Relaxed structures: Sc3InN4

Films of Sc3InN4 with (11-20) faces were cut to different thicknesses. Each has the bulk's composition, and bare surfaces. Indices refer to the conventional cell of the ordered crystal (R-3m). On the cubic axes of the simpler crystal in which Sc and In aren't told apart, (11-20) is of the type {110}. The in-plane lattice was held at the bulk's, and all atoms relaxed.

The (11-20) surface of Sc3InN4 (R-3m), 4.9 Å film, relaxed in PBE (Quantum ESPRESSO):
24
Lattice="10.6298 -0.0001 0 -0.984 5.5149 0 0 0 16.2396" pbc="T T F"
In 5.315 0 6.371
N 9.199 0.771 6.619
Sc 2.448 1.245 6.622
N 6.382 2.275 6.561
Sc -0.492 2.757 6.639
N 3.264 3.24 6.561
Sc 7.198 4.27 6.622
N 0.447 4.744 6.619
Sc 0 0 8.12
N 3.753 0.57 8.12
Sc 7.723 1.467 8.12
N 0.955 2.01 8.12
In 4.823 2.757 8.12
N 8.691 3.505 8.12
Sc 1.923 4.048 8.12
N 5.893 4.944 8.12
N 9.199 0.771 9.62
Sc 2.448 1.245 9.618
Sc -0.492 2.757 9.601
Sc 7.198 4.27 9.618
N 0.447 4.744 9.62
N 6.382 2.275 9.679
N 3.264 3.24 9.679
In 5.315 0 9.868
